Relaxed structures: TaNbN2

Biaxial strain was applied to TaNbN2 in the (0001) plane. Positive strain is tensile. The atoms and the rest of the lattice relaxed, so that the only stress is the imposed one.

TaNbN2 (P-6), -3% biaxial strain in the (0001) plane, relaxed in PBEsol (GPAW):
{"group": "P-6", "cell": {"a": 5.028, "c": 5.881}, "sites": [["N", "6l", 0.0637, 0.3339, 0.2503], ["Nb", "1a", 0, 0, 0], ["Nb", "1b", 0, 0, 0.5], ["Nb", "1c", "1/3", "2/3", 0], ["Ta", "1d", "1/3", "2/3", 0.5], ["Ta", "2i", "2/3", "1/3", 0.251]]}

TaNbN2 (P-6), -1.5% biaxial strain in the (0001) plane, relaxed in PBEsol (GPAW):
{"group": "P-6", "cell": {"a": 5.106, "c": 5.831}, "sites": [["N", "6l", 0.0612, 0.3341, 0.2505], ["Nb", "1a", 0, 0, 0], ["Nb", "1b", 0, 0, 0.5], ["Nb", "1c", "1/3", "2/3", 0], ["Ta", "1d", "1/3", "2/3", 0.5], ["Ta", "2i", "2/3", "1/3", 0.2509]]}

TaNbN2 (P-6), +1.5% biaxial strain in the (0001) plane, relaxed in PBEsol (GPAW):
{"group": "P-6", "cell": {"a": 5.261, "c": 5.745}, "sites": [["N", "6l", 0.0568, 0.3345, 0.2507], ["Nb", "1a", 0, 0, 0], ["Nb", "1b", 0, 0, 0.5], ["Nb", "1c", "1/3", "2/3", 0], ["Ta", "1d", "1/3", "2/3", 0.5], ["Ta", "2i", "2/3", "1/3", 0.251]]}

TaNbN2 (P-6), +3% biaxial strain in the (0001) plane, relaxed in PBEsol (GPAW):
{"group": "P-6", "cell": {"a": 5.339, "c": 5.711}, "sites": [["N", "6l", 0.055, 0.3348, 0.2508], ["Nb", "1a", 0, 0, 0], ["Nb", "1b", 0, 0, 0.5], ["Nb", "1c", "1/3", "2/3", 0], ["Ta", "1d", "1/3", "2/3", 0.5], ["Ta", "2i", "2/3", "1/3", 0.2511]]}

TaNbN2 (P-6), +3% biaxial strain in the (0001) plane, other dimensions held, relaxed in PBEsol (GPAW):
{"group": "P-6", "cell": {"a": 5.339, "c": 5.784}, "sites": [["N", "6l", 0.055, 0.3349, 0.2509], ["Nb", "1a", 0, 0, 0], ["Nb", "1b", 0, 0, 0.5], ["Nb", "1c", "1/3", "2/3", 0], ["Ta", "1d", "1/3", "2/3", 0.5], ["Ta", "2i", "2/3", "1/3", 0.2512]]}
